Cubic LuSc3N4 from first principles

This crystal was built from YSc3N4 (P-43m; itself made from GaAl3N4 by substitution) by replacing Y by Lu.

The geometry is from r2SCAN (VASP, 520 eV cutoff) under symmetry constraints. Single-point runs followed with the hybrid HSE06 (VASP).

Computing times, on virtual CPUs of a shared Intel Xeon server
Method | k-points | One run
r2SCAN (VASP) | 5×5×5 | 1.9 min on 1 CPU
r2SCAN+rVV10 (VASP) | 5×5×5 | 2.7 min on 1 CPU
r2SCAN-L (VASP) | 5×5×5 | 1.9 min on 1 CPU
MN15 (VASP) | 3×3×3 | 10 min on 2 CPUs
HSE06 (VASP) | 3×3×3 | 7.4 min on 2 CPUs
One run is the wall time to compute the 8-atom cell from scratch, at fixed geometry with those k-points, plus any analysis of its bands, orbitals and charges, which differs between methods.

For the thermal conductivity, force constants were fitted to randomly displaced supercells, with k-meshes of their own, for the phonons' Boltzmann equation with three-phonon, four-phonon and isotope scattering. The crystal is perfect, ordered and at its 0 K volume, and conduction and scattering by electrons are left out. With r2SCAN or PBEsol, half of about 90 measured crystals came within a fifth and nine in ten within a factor of 2, not counting the softest and most anharmonic, for which no value is given. Where no program gave Born charges under r2SCAN, PBEsol's were used, which in eleven tests changed a value by up to 4%. A random alloy can conduct several times less than an ordered one, and tens of times less if its masses differ widely. A learned potential lacks long-range dipole forces, and is typically 10 to 25% from DFT.

Property | r2SCAN | HSE06
Band gap (eV) | 2.67 | 3.46
Formation energy (eV/atom) | −1.842 | n/a
Volume per atom (Å³) | 15.10 | n/a
Mean lattice thermal conductivity at 300 K (W/(m K)) | 37.6 | n/a

In r2SCAN the gap is indirect; the valence edge is mainly N p; the conduction edge is mainly Sc d. MN15 typically makes a semiconductor's gap 1.1 eV too wide. The hybrid MN15 in the program VASP disagrees on the band gap, giving 4.91 eV.

At 0 K, r2SCAN finds no imaginary vibration at the zone centre.

The crystal is cubic (P-43m). Its primitive cell in JSON:
{"lattice_angstrom": [[4.9437, 0.0, 0.0], [0.0, 4.9437, 0.0], [0.0, 0.0, 4.9437]], "species": ["N", "N", "N", "N", "Sc", "Sc", "Sc", "Lu"], "fractional": [[0.7435, 0.7435, 0.2565], [0.7435, 0.2565, 0.7435], [0.2565, 0.7435, 0.7435], [0.2565, 0.2565, 0.2565], [0.5, 0.5, 0.0], [0.5, 0.0, 0.5], [0.0, 0.5, 0.5], [0.0, 0.0, 0.0]]}